Tetragonal BaCo4Cu5Ge4 from first principles

The starting structure is that of BaCu9Si4 (I4/mcm), with the Cu on one of its sites replaced by Co, and Si replaced by Ge.

Method
VASP relaxed the atoms and the lattice in PBE, with PBE PAW potentials (Co, Cu, Ge_d, Ba_sv_GW), a 520 eV cutoff, Gaussian smearing of 0.1 eV and 5×5×5 k-points along the computed cell's own vectors. The spins are collinear and spin–orbit coupling is left out, so no moment has an orbital part. An atom's moment is the part within a sphere round it, so the atoms' moments needn't add up to the cell's. In a test, such moments on V to Ni lay typically 0.2 to 0.4 μB from measured ordered moments. In a test, a search of spin orders like the one below ended with antiparallel spins for three in four known antiferromagnets, and with parallel ones for seven in eight ferromagnets.

Computing times, on virtual CPUs of a shared server
Method | k-points | Work | Runs | Total CPU time
PBE (VASP) | 5×5×5 | 1 cell of 28 atoms, relaxed | 4 | 8.3 h
A total includes any relaxation, mostly from another method's geometry, and further runs for band edges, spin states, other properties or references, whose cells and meshes can differ.

The PBE formation energy is against the pure elements, each relaxed by the same method, and has no fitted corrections. In a test on known compounds, such values lay typically 0.05 eV per atom from measured enthalpies, and over 0.18 in one case of ten. It doesn't show whether the crystal is stable against other compounds.

Results
Property | Method and value
Net spin moment of the 28-atom cell | PBE gives 11.84 μB
Formation energy | PBE gives −0.098 eV/atom
Volume | PBE gives 14.68 Å³ per atom

In PBE the state given has parallel spins, and no gap or one of under 0.1 eV. Its spins started with sizes of 2.5 μB on Co. The crystal was first relaxed from a start with parallel spins, and two other patterns of signs were then tried at that geometry. The first state is the one given. The nearest other had antiparallel spins that cancel, and lay 6 meV per atom of Co above it. So small a difference leaves the true order open. The relaxation kept the symmetry of the atoms and their starting spins. Any distortions of under 0.02 Å were then averaged out.

Structure
The crystal is tetragonal, I4/mcm (No. 140), with a = 8.241 Å, c = 12.107 Å. These and the sites are of the conventional cell, and the computed one has 28 atoms.

Element | Site | Position | Spin moment in PBE (μB)
Co | 16k | 0.1968, 0.0571, 0 | 1.47
Cu | 16l | 0.3830, 0.1170, 0.1789 | 0.02
Cu | 4d | 0, 1/2, 0 | 0.02
Ge | 16l | 0.1812, 0.3188, 0.1155 | 0.00
Ba | 4a | 0, 0, 1/4 | 0.00